Relaxed structures: TiNb5Al2C4

In TiNb5Al2C4, every Nb atom was replaced by V, Mo or W. Each began in the structure of TiNb5Al2C4, and the atoms and the lattice relaxed within its symmetry.

TiNb5Al2C4 (P3m1), relaxed in r2SCAN+rVV10:
{"group": "P3m1", "cell": {"a": 3.116, "c": 18.972}, "sites": [["Al", "1a", 0, 0, 0.2488], ["Al", "1a", 0, 0, 0.7533], ["C", "1b", "1/3", "2/3", 0.068], ["C", "1b", "1/3", "2/3", 0.4312], ["C", "1c", "2/3", "1/3", 0.5707], ["C", "1c", "2/3", "1/3", 0.9269], ["Nb", "1a", 0, 0, 0.5013], ["Nb", "1a", 0, 0, 0.9983], ["Nb", "1b", "1/3", "2/3", 0.635], ["Nb", "1c", "2/3", "1/3", 0.1303], ["Nb", "1c", "2/3", "1/3", 0.3665], ["Ti", "1b", "1/3", "2/3", 0.8697]]}

TiV5Al2C4 (P3m1), relaxed in PBEsol:
{"group": "P3m1", "cell": {"a": 2.921, "c": 17.826}, "sites": [["Al", "1a", 0, 0, 0.2504], ["Al", "1a", 0, 0, 0.7452], ["C", "1b", "1/3", "2/3", 0.0722], ["C", "1b", "1/3", "2/3", 0.4296], ["C", "1c", "2/3", "1/3", 0.5664], ["C", "1c", "2/3", "1/3", 0.9368], ["Ti", "1b", "1/3", "2/3", 0.8722], ["V", "1a", 0, 0, 0.0037], ["V", "1a", 0, 0, 0.4981], ["V", "1b", "1/3", "2/3", 0.6249], ["V", "1c", "2/3", "1/3", 0.1297], ["V", "1c", "2/3", "1/3", 0.3708]]}

TiV5Al2C4 (P3m1), relaxed in r2SCAN+rVV10:
{"group": "P3m1", "cell": {"a": 2.932, "c": 17.896}, "sites": [["Al", "1a", 0, 0, 0.2505], ["Al", "1a", 0, 0, 0.7451], ["C", "1b", "1/3", "2/3", 0.0725], ["C", "1b", "1/3", "2/3", 0.4294], ["C", "1c", "2/3", "1/3", 0.5667], ["C", "1c", "2/3", "1/3", 0.9366], ["Ti", "1b", "1/3", "2/3", 0.8718], ["V", "1a", 0, 0, 0.0036], ["V", "1a", 0, 0, 0.4982], ["V", "1b", "1/3", "2/3", 0.6252], ["V", "1c", "2/3", "1/3", 0.1299], ["V", "1c", "2/3", "1/3", 0.3706]]}

TiMo5Al2C4 (P3m1), relaxed in PBEsol:
{"group": "P3m1", "cell": {"a": 3.017, "c": 18.555}, "sites": [["Al", "1a", 0, 0, 0.2508], ["Al", "1a", 0, 0, 0.7484], ["C", "1b", "1/3", "2/3", 0.0699], ["C", "1b", "1/3", "2/3", 0.4299], ["C", "1c", "2/3", "1/3", 0.5701], ["C", "1c", "2/3", "1/3", 0.9293], ["Mo", "1a", 0, 0, 0.4997], ["Mo", "1a", 0, 0, 0.9973], ["Mo", "1b", "1/3", "2/3", 0.6314], ["Mo", "1c", "2/3", "1/3", 0.1338], ["Mo", "1c", "2/3", "1/3", 0.3695], ["Ti", "1b", "1/3", "2/3", 0.8699]]}

TiMo5Al2C4 (P3m1), relaxed in r2SCAN+rVV10:
{"group": "P3m1", "cell": {"a": 3.026, "c": 18.649}, "sites": [["Al", "1a", 0, 0, 0.2508], ["Al", "1a", 0, 0, 0.7482], ["C", "1b", "1/3", "2/3", 0.0699], ["C", "1b", "1/3", "2/3", 0.4298], ["C", "1c", "2/3", "1/3", 0.5703], ["C", "1c", "2/3", "1/3", 0.929], ["Mo", "1a", 0, 0, 0.4996], ["Mo", "1a", 0, 0, 0.9973], ["Mo", "1b", "1/3", "2/3", 0.632], ["Mo", "1c", "2/3", "1/3", 0.1342], ["Mo", "1c", "2/3", "1/3", 0.3693], ["Ti", "1b", "1/3", "2/3", 0.8696]]}

TiW5Al2C4 (P3m1), relaxed in PBEsol:
{"group": "P3m1", "cell": {"a": 3.015, "c": 18.68}, "sites": [["Al", "1a", 0, 0, 0.2505], ["Al", "1a", 0, 0, 0.7493], ["C", "1b", "1/3", "2/3", 0.0689], ["C", "1b", "1/3", "2/3", 0.4306], ["C", "1c", "2/3", "1/3", 0.5695], ["C", "1c", "2/3", "1/3", 0.9296], ["Ti", "1b", "1/3", "2/3", 0.8698], ["W", "1a", 0, 0, 0.499], ["W", "1a", 0, 0, 0.9964], ["W", "1b", "1/3", "2/3", 0.6329], ["W", "1c", "2/3", "1/3", 0.134], ["W", "1c", "2/3", "1/3", 0.3694]]}

TiW5Al2C4 (P3m1), relaxed in r2SCAN+rVV10:
{"group": "P3m1", "cell": {"a": 3.016, "c": 18.77}, "sites": [["Al", "1a", 0, 0, 0.2505], ["Al", "1a", 0, 0, 0.7491], ["C", "1b", "1/3", "2/3", 0.069], ["C", "1b", "1/3", "2/3", 0.4303], ["C", "1c", "2/3", "1/3", 0.5695], ["C", "1c", "2/3", "1/3", 0.9297], ["Ti", "1b", "1/3", "2/3", 0.8696], ["W", "1a", 0, 0, 0.4985], ["W", "1a", 0, 0, 0.9965], ["W", "1b", "1/3", "2/3", 0.6336], ["W", "1c", "2/3", "1/3", 0.1345], ["W", "1c", "2/3", "1/3", 0.3691]]}

TiMo5Al2C4 (P3m1), held on the lattice of TiNb5Al2C4, relaxed in r2SCAN:
{"group": "P3m1", "cell": {"a": 3.122, "c": 19.001}, "sites": [["Al", "1a", 0, 0, 0.2509], ["Al", "1a", 0, 0, 0.7459], ["C", "1b", "1/3", "2/3", 0.0709], ["C", "1b", "1/3", "2/3", 0.4297], ["C", "1c", "2/3", "1/3", 0.5684], ["C", "1c", "2/3", "1/3", 0.9314], ["Mo", "1a", 0, 0, 0.4983], ["Mo", "1a", 0, 0, 0.999], ["Mo", "1b", "1/3", "2/3", 0.6279], ["Mo", "1c", "2/3", "1/3", 0.1313], ["Mo", "1c", "2/3", "1/3", 0.373], ["Ti", "1b", "1/3", "2/3", 0.8732]]}

TiMo5Al2C4 (P3m1), held on the lattice of TiNb5Al2C4, relaxed in PBEsol:
{"group": "P3m1", "cell": {"a": 3.103, "c": 18.875}, "sites": [["Al", "1a", 0, 0, 0.251], ["Al", "1a", 0, 0, 0.7462], ["C", "1b", "1/3", "2/3", 0.0706], ["C", "1b", "1/3", "2/3", 0.4302], ["C", "1c", "2/3", "1/3", 0.5682], ["C", "1c", "2/3", "1/3", 0.9317], ["Mo", "1a", 0, 0, 0.4987], ["Mo", "1a", 0, 0, 0.9989], ["Mo", "1b", "1/3", "2/3", 0.6274], ["Mo", "1c", "2/3", "1/3", 0.1311], ["Mo", "1c", "2/3", "1/3", 0.3727], ["Ti", "1b", "1/3", "2/3", 0.8733]]}

TiMo5Al2C4 (P3m1), held on the lattice of TiNb5Al2C4, relaxed in r2SCAN+rVV10:
{"group": "P3m1", "cell": {"a": 3.116, "c": 18.972}, "sites": [["Al", "1a", 0, 0, 0.2509], ["Al", "1a", 0, 0, 0.746], ["C", "1b", "1/3", "2/3", 0.0707], ["C", "1b", "1/3", "2/3", 0.4298], ["C", "1c", "2/3", "1/3", 0.5685], ["C", "1c", "2/3", "1/3", 0.9313], ["Mo", "1a", 0, 0, 0.4984], ["Mo", "1a", 0, 0, 0.9989], ["Mo", "1b", "1/3", "2/3", 0.628], ["Mo", "1c", "2/3", "1/3", 0.1315], ["Mo", "1c", "2/3", "1/3", 0.3728], ["Ti", "1b", "1/3", "2/3", 0.873]]}
